Relaxed structures: HfZr2TiO8

In HfZr2TiO8, a fraction x of the Zr atoms was replaced by Ge. Every composition used one cell of 12 atoms with 2 of these sites, and the atoms and the lattice relaxed.

HfZrGeTiO8 (I-4), relaxed in r2SCAN (our DFT code):
{"group": "I-4", "cell": {"a": 4.962, "c": 10.087}, "sites": [["Ge", "2b", 0, 0, 0.5], ["Hf", "2c", 0, 0.5, 0.25], ["O", "8g", 0.1882, 0.8104, 0.1518], ["O", "8g", 0.2125, 0.7841, 0.4068], ["Ti", "2a", 0, 0, 0], ["Zr", "2d", 0, 0.5, 0.75]]}

HfZrGeTiO8 (I-4), relaxed in LDA (Quantum ESPRESSO):
{"group": "I-4", "cell": {"a": 4.91, "c": 9.958}, "sites": [["Ge", "2b", 0, 0, 0.5], ["Hf", "2c", 0, 0.5, 0.25], ["O", "8g", 0.1902, 0.8092, 0.1501], ["O", "8g", 0.2133, 0.7818, 0.405], ["Ti", "2a", 0, 0, 0], ["Zr", "2d", 0, 0.5, 0.75]]}

HfZrGeTiO8 (I-4), relaxed in r2SCAN+D3(BJ)-ATM (our DFT code):
{"group": "I-4", "cell": {"a": 4.954, "c": 10.067}, "sites": [["Ge", "2b", 0, 0, 0.5], ["Hf", "2c", 0, 0.5, 0.25], ["O", "8g", 0.1885, 0.8102, 0.1515], ["O", "8g", 0.2126, 0.7841, 0.4066], ["Ti", "2a", 0, 0, 0], ["Zr", "2d", 0, 0.5, 0.75]]}

HfGe2TiO8 (I-4), relaxed in LDA (Quantum ESPRESSO):
{"group": "I-4", "cell": {"a": 4.742, "c": 10.223}, "sites": [["Ge", "2b", 0, 0, 0.5], ["Ge", "2d", 0, 0.5, 0.75], ["Hf", "2c", 0, 0.5, 0.25], ["O", "8g", 0.1771, 0.7687, 0.8361], ["O", "8g", 0.187, 0.2747, 0.4195], ["Ti", "2a", 0, 0, 0]]}

HfGe2TiO8 (I-4), relaxed in r2SCAN+D3(BJ)-ATM (our DFT code):
{"group": "I-4", "cell": {"a": 4.77, "c": 10.382}, "sites": [["Ge", "2b", 0, 0, 0.5], ["Ge", "2d", 0, 0.5, 0.75], ["Hf", "2c", 0, 0.5, 0.25], ["O", "8g", 0.177, 0.7674, 0.8342], ["O", "8g", 0.1863, 0.2743, 0.4213], ["Ti", "2a", 0, 0, 0]]}
